Hexagonal WV3S4Te4 from first principles

This crystal was built from WMo3S4Te4 (P-6m2) by replacing Mo by V.

r2SCAN+D3(BJ): meta-GGA DFT (VASP), gave the structure
rev-vdW-DF2: plane-wave DFT (VASP), relaxed for itself
PBEsol+SOC: plane-wave DFT (VASP), at the r2SCAN+D3(BJ) geometry

Computing times, on virtual CPUs of a shared Intel Xeon server
Method | k-points | One run
r2SCAN+D3(BJ) (VASP) | 11×11×1 | not given
r2SCAN+D3(BJ) (GPAW) | 11×11×1 | 3.8 min on 8 CPUs
rev-vdW-DF2 (VASP) | 11×11×1 | not given
PBEsol+SOC (VASP) | 11×11×1 | not given
v2-sregTM (VASP) | 11×11×1 | not given
r2SCAN+rVV10 (VASP) | 11×11×1 | not given
PBEsol+DMFT (w2dynamics) | 12×12×2 | not given
One run is the wall time to compute the 12-atom cell from scratch, at fixed geometry with those k-points, plus any analysis of its bands, orbitals and charges, which differs between methods. DMFT's k-points and times are for primitive cells, which can have fewer atoms, and one run covers its bands and all the iterations of its loop.

r2SCAN+D3(BJ) tends to overstate a metal's moments. The formation energy's elemental references include the S8 molecule. The density of states is a broadened average over interpolated bands, and can be 20% or more from the value at the Fermi level itself. The spins were started parallel, and another order may lie lower.

Formation energy (eV/atom): r2SCAN+D3(BJ) gives −0.624, rev-vdW-DF2 gives −0.578
Spin moment per atom (μB): r2SCAN+D3(BJ) gives 0.27, rev-vdW-DF2 gives 0.20, PBEsol+SOC gives 0.21
Volume per atom (Å³): r2SCAN+D3(BJ) gives 21.19, rev-vdW-DF2 gives 20.68
Density of states within 0.4 eV of E_F (states/eV per atom): r2SCAN+D3(BJ) gives 0.35, rev-vdW-DF2 gives 0.62, PBEsol+SOC gives 0.59

It has no band gap in r2SCAN+D3(BJ), and the states at the Fermi level are mainly V d and Te p. The hybrid HSE06+D3(BJ) in the program VASP has no result, as it failed a test of convergence. Dynamical mean-field theory (PBEsol+DMFT in w2dynamics; U = 4.9 eV and J = 0.64 eV on V d; a static U of 3 eV on S p and 2 eV on Te p) describes the paramagnet at 600 K. Such results depend on U and J, and some true Mott insulators stay metals. The paramagnet is a metal whose quasiparticles are damped, so its mass enhancement is rough. It has a mass enhancement of 1.6 and unscreened d moments of up to 0.8 μB.

data_WV3S4Te4
_symmetry_space_group_name_H-M 'P-6m2'
_symmetry_Int_Tables_number 187
_cell_length_a 3.348
_cell_length_b 3.348
_cell_length_c 26.193
_cell_angle_alpha 90
_cell_angle_beta 90
_cell_angle_gamma 120
loop_
_atom_site_label
_atom_site_fract_x
_atom_site_fract_y
_atom_site_fract_z
S1 0 0 0.0575
S2 0 0 0.4452
V1 0.6667 0.3333 0.5
V2 0 0 0.2528
Te1 0.6667 0.3333 0.1832
Te2 0.6667 0.3333 0.3225
W1 0.6667 0.3333 0